Relaxed structures: Ag2CuAsSe4

The As and Ag atoms of Ag2CuAsSe4 were arranged in different patterns on the sites that they share. All patterns used one cell of 16 atoms with 6 of these sites, and the atoms and the lattice relaxed.

Ag2CuAsSe4 (C2), relaxed in PBEsol (VASP):
{"group": "C2", "cell": {"a": 8.306, "b": 10.983, "c": 5.873, "beta": 134.97}, "sites": [["Ag", "2a", 0, 0.0002, 0], ["Ag", "2b", 0, 0.2501, 0.5], ["As", "2b", 0, 0.7499, 0.5], ["Cu", "2a", 0, 0.4998, 0], ["Se", "4c", 0.2204, 0.621, 0.9718], ["Se", "4c", 0.2489, 0.379, 0.4694]]}

Ag2CuAsSe4 (Fmm2), relaxed in PBEsol (VASP):
{"group": "Fmm2", "cell": {"a": 7.904, "b": 7.927, "c": 12.132}, "sites": [["Ag", "8b", 0.25, 0.25, 0.2501], ["As", "4a", 0, 0, 0.0003], ["Cu", "4a", 0, 0, 0.4999], ["Se", "8c", 0, 0.2449, 0.6144], ["Se", "8d", 0.2457, 0, 0.3854]]}
